Relaxed structures: WO2

Biaxial strain was applied to WO2 in the (001) plane. Positive strain is tensile. The atoms and the rest of the lattice relaxed, so that the only stress is the imposed one.

WO2 (Fm-3m), relaxed in LDA (VASP):
{"group": "Fm-3m", "cell": {"a": 4.858}, "sites": [["O", "8c", 0.25, 0.25, 0.25], ["W", "4a", 0, 0, 0]]}

WO2 (Fm-3m), relaxed in MS-B86bl (VASP):
{"group": "Fm-3m", "cell": {"a": 4.93}, "sites": [["O", "8c", 0.25, 0.25, 0.25], ["W", "4a", 0, 0, 0]]}

WO2 (Fm-3m), -1% biaxial strain in the (001) plane, relaxed in r2SCAN (our DFT code):
{"group": "I4/mmm", "cell": {"a": 3.433, "c": 5.003}, "sites": [["O", "4d", 0, 0.5, 0.25], ["W", "2a", 0, 0, 0]]}

WO2 (Fm-3m), -1% biaxial strain in the (001) plane, relaxed in PBEsol (our DFT code):
{"group": "I4/mmm", "cell": {"a": 3.419, "c": 4.98}, "sites": [["O", "4d", 0, 0.5, 0.25], ["W", "2a", 0, 0, 0]]}

WO2 (Fm-3m), -1% biaxial strain in the (001) plane, relaxed in LDA (VASP):
{"group": "I4/mmm", "cell": {"a": 3.401, "c": 4.956}, "sites": [["O", "4d", 0, 0.5, 0.25], ["W", "2a", 0, 0, 0]]}

WO2 (Fm-3m), -1% biaxial strain in the (001) plane, relaxed in HSE06 (our DFT code):
{"group": "I4/mmm", "cell": {"a": 3.417, "c": 5.083}, "sites": [["O", "4d", 0, 0.5, 0.25], ["W", "2a", 0, 0, 0]]}

WO2 (Fm-3m), -0.5% biaxial strain in the (001) plane, relaxed in r2SCAN (our DFT code):
{"group": "I4/mmm", "cell": {"a": 3.45, "c": 4.956}, "sites": [["O", "4d", 0, 0.5, 0.25], ["W", "2a", 0, 0, 0]]}

WO2 (Fm-3m), -0.5% biaxial strain in the (001) plane, relaxed in PBEsol (our DFT code):
{"group": "I4/mmm", "cell": {"a": 3.436, "c": 4.932}, "sites": [["O", "4d", 0, 0.5, 0.25], ["W", "2a", 0, 0, 0]]}

WO2 (Fm-3m), -0.5% biaxial strain in the (001) plane, relaxed in LDA (VASP):
{"group": "I4/mmm", "cell": {"a": 3.418, "c": 4.908}, "sites": [["O", "4d", 0, 0.5, 0.25], ["W", "2a", 0, 0, 0]]}

WO2 (Fm-3m), -0.5% biaxial strain in the (001) plane, relaxed in MS-B86bl (VASP):
{"group": "I4/mmm", "cell": {"a": 3.468, "c": 4.977}, "sites": [["O", "4d", 0, 0.5, 0.25], ["W", "2a", 0, 0, 0]]}

WO2 (Fm-3m), -0.5% biaxial strain in the (001) plane, relaxed in HSE06 (our DFT code):
{"group": "I4/mmm", "cell": {"a": 3.435, "c": 5.069}, "sites": [["O", "4d", 0, 0.5, 0.25], ["W", "2a", 0, 0, 0]]}

WO2 (Fm-3m), +0.5% biaxial strain in the (001) plane, relaxed in r2SCAN (our DFT code):
{"group": "I4/mmm", "cell": {"a": 3.485, "c": 4.856}, "sites": [["O", "4d", 0, 0.5, 0.25], ["W", "2a", 0, 0, 0]]}

WO2 (Fm-3m), +0.5% biaxial strain in the (001) plane, relaxed in HSE06 (our DFT code):
{"group": "I4/mmm", "cell": {"a": 3.469, "c": 4.739}, "sites": [["O", "4d", 0, 0.5, 0.25], ["W", "2a", 0, 0, 0]]}

WO2 (Fm-3m), +1% biaxial strain in the (001) plane, relaxed in r2SCAN (our DFT code):
{"group": "I4/mmm", "cell": {"a": 3.502, "c": 4.82}, "sites": [["O", "4d", 0, 0.5, 0.25], ["W", "2a", 0, 0, 0]]}

WO2 (Fm-3m), +1% biaxial strain in the (001) plane, relaxed in PBEsol (our DFT code):
{"group": "I4/mmm", "cell": {"a": 3.488, "c": 4.806}, "sites": [["O", "4d", 0, 0.5, 0.25], ["W", "2a", 0, 0, 0]]}

WO2 (Fm-3m), +1% biaxial strain in the (001) plane, relaxed in LDA (VASP):
{"group": "I4/mmm", "cell": {"a": 3.47, "c": 4.778}, "sites": [["O", "4d", 0, 0.5, 0.25], ["W", "2a", 0, 0, 0]]}

WO2 (Fm-3m), +1% biaxial strain in the (001) plane, relaxed in MS-B86bl (VASP):
{"group": "I4/mmm", "cell": {"a": 3.521, "c": 4.853}, "sites": [["O", "4d", 0, 0.5, 0.25], ["W", "2a", 0, 0, 0]]}

WO2 (Fm-3m), +1% biaxial strain in the (001) plane, relaxed in HSE06 (our DFT code):
{"group": "I4/mmm", "cell": {"a": 3.486, "c": 4.723}, "sites": [["O", "4d", 0, 0.5, 0.25], ["W", "2a", 0, 0, 0]]}

WO2 (Fm-3m), +1% biaxial strain in the (001) plane, other dimensions held, relaxed in r2SCAN (our DFT code):
{"group": "I4/mmm", "cell": {"a": 3.502, "c": 4.903}, "sites": [["O", "4d", 0, 0.5, 0.25], ["W", "2a", 0, 0, 0]]}

WO2 (Fm-3m), +1% biaxial strain in the (001) plane, other dimensions held, relaxed in PBEsol (our DFT code):
{"group": "I4/mmm", "cell": {"a": 3.488, "c": 4.884}, "sites": [["O", "4d", 0, 0.5, 0.25], ["W", "2a", 0, 0, 0]]}

WO2 (Fm-3m), +1% biaxial strain in the (001) plane, other dimensions held, relaxed in LDA (VASP):
{"group": "I4/mmm", "cell": {"a": 3.47, "c": 4.858}, "sites": [["O", "4d", 0, 0.5, 0.25], ["W", "2a", 0, 0, 0]]}

WO2 (Fm-3m), +1% biaxial strain in the (001) plane, other dimensions held, relaxed in MS-B86bl (VASP):
{"group": "I4/mmm", "cell": {"a": 3.521, "c": 4.93}, "sites": [["O", "4d", 0, 0.5, 0.25], ["W", "2a", 0, 0, 0]]}

WO2 (Fm-3m), +1% biaxial strain in the (001) plane, other dimensions held, relaxed in HSE06 (our DFT code):
{"group": "I4/mmm", "cell": {"a": 3.486, "c": 4.882}, "sites": [["O", "4d", 0, 0.5, 0.25], ["W", "2a", 0, 0, 0]]}
